CsLuTe2 (R-3m)

The starting structure is a calculated one, made by putting other elements into a structure from the Materials Project or the Crystallography Open Database and relaxing it with the learned potential PET-OMat.

How was it computed?
We optimised the atoms and lattice with plane-wave HSE06 in our DFT code, keeping the symmetry. We then ran r2SCAN+SOC (our DFT code) on the result. For comparison we relaxed it with r2SCAN (our DFT code) and the machine-learned potential PET-OMAD-S.

Computing times, on virtual CPUs of a shared AMD EPYC server
Method | k-points | One run
HSE06 (our DFT code) | 8×8×8 | 63 s on 8 CPUs
HSE06 (VASP) | 4×4×4 | not given
r2SCAN (our DFT code) | 8×8×8 | 54 s on 1 CPU
r2SCAN+SOC (our DFT code) | 8×8×8 | 1.7 min on 1 CPU
PET-OMAD-S | n/a | under 1 s on 1 CPU
One run is the wall time to compute the 4-atom cell from scratch, at fixed geometry with those k-points, plus any analysis of its bands, orbitals and charges, which differs between methods. Semilocal runs correct the energies, forces and stresses of HSE06 (VASP) for a coarse k-mesh, and a single run's time leaves them out.

What does the calculation predict?
Property | Method and value
Band gap (eV) | HSE06 gives 2.04, r2SCAN gives 1.65, r2SCAN+SOC gives 1.38
Formation energy (eV/atom) | HSE06 gives −1.543, r2SCAN gives −1.579, PET-OMAD-S gives −1.173
Volume per atom (Å³) | HSE06 gives 38.50, r2SCAN gives 38.36, PET-OMAD-S gives 36.95
Bulk modulus (GPa) | PET-OMAD-S gives 28
Harmonic-mean electron mass (m_e) | r2SCAN gives 0.429
Harmonic-mean hole mass (m_e) | r2SCAN gives 0.34
Shear modulus (GPa) | PET-OMAD-S gives 14
Debye temperature from elasticity (K) | PET-OMAD-S gives 149

In HSE06 the gap is indirect; the valence edge is mainly Te p; the conduction edge is mainly Lu d.

What is known of its stability?
At 0 K, PBEsol in our DFT code finds no imaginary vibration at the zone centre.

Where are the atoms?
Trigonal, R-3m (No. 166, hexagonal axes), with a = 4.478 Å, c = 26.605 Å
Te 6c (0, 0, 0.2290)
Cs 3a (0, 0, 0)
Lu 3b (0, 0, 1/2)

Cs has 6 Te at 3.79 Å; Lu has 6 Te at 3.07 Å.